Relaxed structures: Ti2MoPd

In Ti2MoPd, every Mo atom was replaced by Ta or W. Each began in the structure of Ti2MoPd, and the atoms and the lattice relaxed within its symmetry.

Ti2MoPd (P4/mmm), relaxed in N12 (VASP):
{"group": "P4/mmm", "cell": {"a": 3.153, "c": 6.19}, "sites": [["Mo", "1c", 0.5, 0.5, 0], ["Pd", "1d", 0.5, 0.5, 0.5], ["Ti", "2g", 0, 0, 0.2366]]}

Ti2MoPd (P4/mmm), relaxed in LAK (VASP):
{"group": "P4/mmm", "cell": {"a": 3.215, "c": 6.345}, "sites": [["Mo", "1c", 0.5, 0.5, 0], ["Pd", "1d", 0.5, 0.5, 0.5], ["Ti", "2g", 0, 0, 0.2384]]}

Ti2TaPd (P4/mmm), relaxed in PBEsol (our DFT code):
{"group": "P4/mmm", "cell": {"a": 3.152, "c": 6.438}, "sites": [["Pd", "1d", 0.5, 0.5, 0.5], ["Ta", "1c", 0.5, 0.5, 0], ["Ti", "2g", 0, 0, 0.2533]]}

Ti2TaPd (P4/mmm), relaxed in LAK (VASP):
{"group": "P4/mmm", "cell": {"a": 3.189, "c": 6.79}, "sites": [["Pd", "1d", 0.5, 0.5, 0.5], ["Ta", "1c", 0.5, 0.5, 0], ["Ti", "2g", 0, 0, 0.2565]]}

Ti2WPd (P4/mmm), relaxed in PBEsol (our DFT code):
{"group": "P4/mmm", "cell": {"a": 3.146, "c": 6.206}, "sites": [["Pd", "1d", 0.5, 0.5, 0.5], ["Ti", "2g", 0, 0, 0.2413], ["W", "1c", 0.5, 0.5, 0]]}

Ti2WPd (P4/mmm), relaxed in N12 (VASP):
{"group": "P4/mmm", "cell": {"a": 3.153, "c": 6.228}, "sites": [["Pd", "1d", 0.5, 0.5, 0.5], ["Ti", "2g", 0, 0, 0.2384], ["W", "1c", 0.5, 0.5, 0]]}

Ti2WPd (P4/mmm), relaxed in LDA (Quantum ESPRESSO):
{"group": "P4/mmm", "cell": {"a": 3.12, "c": 6.145}, "sites": [["Pd", "1d", 0.5, 0.5, 0.5], ["Ti", "2g", 0, 0, 0.2415], ["W", "1c", 0.5, 0.5, 0]]}

Ti2WPd (P4/mmm), relaxed in LAK (VASP):
{"group": "P4/mmm", "cell": {"a": 3.212, "c": 6.377}, "sites": [["Pd", "1d", 0.5, 0.5, 0.5], ["Ti", "2g", 0, 0, 0.2404], ["W", "1c", 0.5, 0.5, 0]]}

Ti2WPd (P4/mmm), relaxed in HSE06 (our DFT code):
{"group": "P4/mmm", "cell": {"a": 3.162, "c": 6.268}, "sites": [["Pd", "1d", 0.5, 0.5, 0.5], ["Ti", "2g", 0, 0, 0.2405], ["W", "1c", 0.5, 0.5, 0]]}
